Crystal record: LiCu3AgZn4 (Imm2)

LiCu3AgZn4 was derived from AuAg4Zn4 (I4/mmm) by replacing Au by Li, then replacing 75% of the Ag by Cu in an ordered pattern.

We optimised the atoms and lattice with plane-wave r2SCAN in our DFT code, keeping the symmetry. For comparison we relaxed it with the hybrid HSE06 (our DFT code), the machine-learned potential SevenNet-0 and the hybrid HSE03 (our DFT code).

Computing times, on virtual CPUs of a shared AMD EPYC server
Method | k-points | One run
r2SCAN (our DFT code) | 8×8×8 | 2.1 min on 1 CPU
r2SCAN (VASP) | 8×8×8 | not given
r2SCAN+SOC (our DFT code) | 8×8×8 | 2.1 min on 2 CPUs
HSE06 (our DFT code) | 8×8×8 | 1.7 min on 12 CPUs
HSE03 (our DFT code) | 8×8×8 | 95 s on 12 CPUs
SevenNet-0 | n/a | under 1 s on 1 CPU
One run is the wall time to compute the 9-atom cell from scratch, at fixed geometry with those k-points, plus any analysis of its bands, orbitals and charges, which differs between methods.

HSE06 tends to make a metal's bands too wide and its moments too large, so a GGA is often nearer to measurement. HSE03 tends to make a metal's bands too wide and its moments too large, so a GGA is often nearer to measurement. HSE03 is the screened hybrid HSE with about the range that was first printed for it, which is shorter than HSE06's. The density of states is a broadened average over interpolated bands, and can be 20% or more from the value at the Fermi level itself. The k-mesh alone can make changes of about 3% in the density of states, so its trend here is hardly resolved.

The crystal is orthorhombic (Imm2). Its primitive cell in fractional coordinates:
a, b, c = 3.735, 5.95, 5.95 Å; α, β, γ = 96.14°, 108.29°, 71.71°
Zn 0.6625 0.0058 0.3309
Zn 0.3209 0.016 0.6578
Zn 0.3375 0.3309 0.0058
Zn 0.6791 0.6578 0.016
Cu 0.6679 0.3261 0.6618
Cu 0.3321 0.6618 0.3261
Cu 0 0.3307 0.3307
Ag 0 0.6686 0.6686
Li 0 0.0023 0.0023

Property | Method and value
Formation energy (eV/atom) | r2SCAN gives −0.074, HSE06 gives −0.092, SevenNet-0 gives −0.093
Volume per atom (Å³) | r2SCAN gives 13.24, HSE06 gives 13.86, SevenNet-0 gives 13.88, HSE03 gives 13.90
Bulk modulus (GPa) | SevenNet-0 gives 77
Density of states within 0.4 eV of E_F (states/eV per atom) | r2SCAN gives 0.26, HSE06 gives 0.23, HSE03 gives 0.24

It has no band gap in r2SCAN. It has none in HSE06 or HSE03 either.

At 0 K, SevenNet-0 finds no imaginary vibration in a supercell of 72 atoms. Its r2SCAN energy of mixing from LiAg4Zn4 and LiCu4Zn4 in the I4/mmm structure is +20 meV/atom.